MgZn5Se3Te3 (P3m1)

MgZn5Se3Te3 was built from CdZn5Se3Te3 (P3m1; itself made from ZnTe by substitution) by replacing Cd by Mg.

How was it computed?
Our DFT code relaxed the cell in PBEsol, with our DFT code's soft PAW datasets, plane waves to 420 eV, Gaussian smearing of 0.02 eV. That geometry also served for the hybrid HSEsol (our DFT code). A copy was also relaxed with PBE+U (VASP; U = 7.5 eV on Zn d).

Computing times, on virtual CPUs of a shared Intel Xeon (Granite Rapids) server
Method | k-points | One run
PBEsol (our DFT code) | 7×7×1 | 89 s on 1 CPU
PBE+U (VASP) | 7×7×1 | not given
r2SCAN+rVV10 (our DFT code) | 7×7×1 | 61 s on 1 CPU
HSEsol (our DFT code) | 4×4×1 | 98 s on 4 CPUs
One run is the wall time to compute the 12-atom cell from scratch, at fixed geometry with those k-points, plus any analysis of its bands, orbitals and charges, which differs between methods.

Spin-orbit coupling is left out of the properties listed below, though the crystal holds Te.

Where are the atoms?
The crystal is trigonal (P3m1). Its primitive cell in POSCAR format:
MgZn5Se3Te3
1.0
2.079 -3.601 0
2.079 3.601 0
0 0 20.7209
Zn Se Mg Te
5 3 1 3
Direct
0.3333 0.6667 0.0157
0 0 0.1686
0.3333 0.6667 0.3422
0 0 0.4953
0.3333 0.6667 0.6486
0.3333 0.6667 0.1334
0.3333 0.6667 0.46
0 0 0.6136
0 0 0.8338
0 0 0.2955
0.3333 0.6667 0.7751
0 0 0.9682

What is known of its stability?
At 0 K, PBEsol finds no imaginary vibration at the zone centre, though the machine-learned potential PET-OMAD-S+D3(BJ) finds it unstable against strain.

What does the calculation predict?
Property | Method and value
Band gap (eV) | PBEsol gives 0.60, HSEsol gives 1.54
Formation energy (eV/atom) | PBEsol gives −0.555
Volume per atom (Å³) | PBEsol gives 25.85, PBE+U gives 26.70
Bulk modulus (GPa) | PBEsol gives 52
Harmonic-mean electron mass (m_e) | PBEsol gives 0.100
Harmonic-mean hole mass (m_e) | PBEsol gives 0.28

In PBEsol the gap is direct; the valence edge is mainly Te p. r2SCAN+rVV10 in our DFT code disagrees on the formation energy, giving −0.706 eV/atom.